Relaxed structures: Co2FeNiS6

A uniaxial stress strained Co2FeNiS6 along [0001]. Positive strain is tensile. The atoms and the rest of the lattice relaxed, so that the only stress is the imposed one.

Co2FeNiS6 (R3), relaxed in PBEsol (VASP):
{"group": "R3", "cell": {"a": 5.633, "c": 14.804}, "sites": [["Co", "3a", 0, 0, 0.151], ["Co", "3a", 0, 0, 0.8523], ["Fe", "3a", 0, 0, 0.6474], ["Ni", "3a", 0, 0, 0.3506], ["S", "9b", 0.0027, 0.6929, 0.2491], ["S", "9b", 0.0049, 0.3039, 0.7504]]}

Co2FeNiS6 (R3), -0.75% uniaxial strain along [0001], relaxed in PBEsol (VASP):
{"group": "R3", "cell": {"a": 5.646, "c": 14.694}, "sites": [["Co", "3a", 0, 0, 0.1475], ["Co", "3a", 0, 0, 0.8492], ["Fe", "3a", 0, 0, 0.3527], ["Ni", "3a", 0, 0, 0.6492], ["S", "9b", 0.026, 0.6694, 0.4176], ["S", "9b", 0.0341, 0.3626, 0.9162]]}

Co2FeNiS6 (R3), +0.75% uniaxial strain along [0001], relaxed in PBEsol (VASP):
{"group": "R3", "cell": {"a": 5.62, "c": 14.916}, "sites": [["Co", "3a", 0, 0, 0.1479], ["Co", "3a", 0, 0, 0.8489], ["Fe", "3a", 0, 0, 0.3524], ["Ni", "3a", 0, 0, 0.6496], ["S", "9b", 0.0264, 0.6694, 0.4175], ["S", "9b", 0.0345, 0.3629, 0.9162]]}

Co2FeNiS6 (R3), +1.5% uniaxial strain along [0001], relaxed in PBEsol (VASP):
{"group": "R3", "cell": {"a": 5.607, "c": 15.027}, "sites": [["Co", "3a", 0, 0, 0.1481], ["Co", "3a", 0, 0, 0.8488], ["Fe", "3a", 0, 0, 0.3523], ["Ni", "3a", 0, 0, 0.6498], ["S", "9b", 0.0265, 0.6694, 0.4175], ["S", "9b", 0.0346, 0.363, 0.9162]]}

Co2FeNiS6 (R3), +1.5% uniaxial strain along [0001], other dimensions held, relaxed in PBEsol (VASP):
{"group": "R3", "cell": {"a": 5.633, "c": 15.027}, "sites": [["Co", "3a", 0, 0, 0.1481], ["Co", "3a", 0, 0, 0.8488], ["Fe", "3a", 0, 0, 0.3523], ["Ni", "3a", 0, 0, 0.6498], ["S", "9b", 0.0266, 0.6695, 0.4175], ["S", "9b", 0.0349, 0.3631, 0.9162]]}
